Relaxed structures: BaCaTi2O6

In BaCaTi2O6, every Ba atom was replaced by Sr or Pb. Each began in the structure of BaCaTi2O6, and the atoms and the lattice relaxed within its symmetry.

SrCaTi2O6 (R3m), unstable to distortion according to a learned potential, relaxed in PBEsol (Quantum ESPRESSO):
{"group": "R3m", "cell": {"a": 5.471, "c": 13.514}, "sites": [["Ca", "3a", 0, 0, 0.5147], ["O", "9b", 0.1676, 0.3352, 0.8259], ["O", "9b", 0.1698, 0.3395, 0.3236], ["Sr", "3a", 0, 0, 0.0027], ["Ti", "3a", 0, 0, 0.2522], ["Ti", "3a", 0, 0, 0.753]]}

SrCaTi2O6 (R3m), held on the lattice of BaCaTi2O6, relaxed in PBEsol (Quantum ESPRESSO):
{"group": "R3m", "cell": {"a": 5.544, "c": 13.732}, "sites": [["Ca", "3a", 0, 0, 0.5197], ["O", "9b", 0.1671, 0.3342, 0.8243], ["O", "9b", 0.1694, 0.3389, 0.3215], ["Sr", "3a", 0, 0, 0.0053], ["Ti", "3a", 0, 0, 0.2536], ["Ti", "3a", 0, 0, 0.7551]]}
